Relaxed structures: TiPBr

Biaxial strain was applied to TiPBr in the (0001) plane. Positive strain is tensile. Indices refer to the conventional cell of the ordered crystal (P-6m2). The atoms and the rest of the lattice relaxed, so that the only stress is the imposed one.

TiPBr (P-6m2), relaxed in rVV10:
{"group": "P-6m2", "cell": {"a": 3.684, "c": 11.987}, "sites": [["Br", "2i", "2/3", "1/3", 0.3614], ["P", "2g", 0, 0, 0.0976], ["Ti", "1b", 0, 0, 0.5], ["Ti", "1e", "2/3", "1/3", 0]]}

TiPBr (P-6m2), -1.5% biaxial strain in the (0001) plane, relaxed in rVV10 (doubtful):
{"group": "P-6m2", "cell": {"a": 3.629, "c": 12.054}, "sites": [["Br", "2i", "2/3", "1/3", 0.3612], ["P", "2g", 0, 0, 0.0982], ["Ti", "1b", 0, 0, 0.5], ["Ti", "1e", "2/3", "1/3", 0]]}

TiPBr (P-6m2), -0.75% biaxial strain in the (0001) plane, relaxed in rVV10:
{"group": "P-6m2", "cell": {"a": 3.657, "c": 12.015}, "sites": [["Br", "2i", "2/3", "1/3", 0.3612], ["P", "2g", 0, 0, 0.0979], ["Ti", "1b", 0, 0, 0.5], ["Ti", "1e", "2/3", "1/3", 0]]}

TiPBr (P-6m2), +0.75% biaxial strain in the (0001) plane, relaxed in rVV10:
{"group": "P-6m2", "cell": {"a": 3.712, "c": 11.945}, "sites": [["Br", "2i", "2/3", "1/3", 0.3615], ["P", "2g", 0, 0, 0.0974], ["Ti", "1b", 0, 0, 0.5], ["Ti", "1e", "2/3", "1/3", 0]]}

TiPBr (P-6m2), +1.5% biaxial strain in the (0001) plane, relaxed in rVV10:
{"group": "P-6m2", "cell": {"a": 3.74, "c": 11.908}, "sites": [["Br", "2i", "2/3", "1/3", 0.3615], ["P", "2g", 0, 0, 0.0971], ["Ti", "1b", 0, 0, 0.5], ["Ti", "1e", "2/3", "1/3", 0]]}

TiPBr (P-6m2), +1.5% biaxial strain in the (0001) plane, other dimensions held, relaxed in rVV10:
{"group": "P-6m2", "cell": {"a": 3.74, "c": 11.979}, "sites": [["Br", "2i", "2/3", "1/3", 0.3622], ["P", "2g", 0, 0, 0.0966], ["Ti", "1b", 0, 0, 0.5], ["Ti", "1e", "2/3", "1/3", 0]]}
